Relaxed structures: Y2N

In Y2N, every Y atom was replaced by Mo or Gd. Each began in the structure of Y2N, and the atoms and the lattice relaxed within its symmetry.

Y2N (R-3m), relaxed in PBEsol (our DFT code):
{"group": "R-3m", "cell": {"a": 3.471, "c": 17.528}, "sites": [["N", "3a", 0, 0, 0], ["Y", "6c", 0, 0, 0.258]]}

Y2N (R-3m), relaxed in PBEsol+U (VASP):
{"group": "R-3m", "cell": {"a": 3.469, "c": 17.518}, "sites": [["N", "3a", 0, 0, 0], ["Y", "6c", 0, 0, 0.258]]}

Mo2N (R-3m), relaxed in PBEsol (our DFT code):
{"group": "R-3m", "cell": {"a": 2.874, "c": 14.781}, "sites": [["Mo", "6c", 0, 0, 0.2432], ["N", "3a", 0, 0, 0]]}

Gd2N (R-3m), spin-polarized, relaxed in PBEsol (our DFT code):
{"group": "R-3m", "cell": {"a": 3.482, "c": 18.039}, "sites": [["Gd", "6c", 0, 0, 0.2596], ["N", "3a", 0, 0, 0]]}

Gd2N (R-3m), spin-polarized, relaxed in PBEsol+U (VASP):
{"group": "R-3m", "cell": {"a": 3.501, "c": 18.066}, "sites": [["Gd", "6c", 0, 0, 0.2591], ["N", "3a", 0, 0, 0]]}

Gd2N (R-3m), spin-polarized, relaxed in r2SCAN (our DFT code):
{"group": "R-3m", "cell": {"a": 3.542, "c": 18.268}, "sites": [["Gd", "6c", 0, 0, 0.26], ["N", "3a", 0, 0, 0]]}

Gd2N (R-3m), spin-polarized, relaxed in HSE06 (our DFT code):
{"group": "R-3m", "cell": {"a": 3.553, "c": 18.228}, "sites": [["Gd", "6c", 0, 0, 0.2603], ["N", "3a", 0, 0, 0]]}
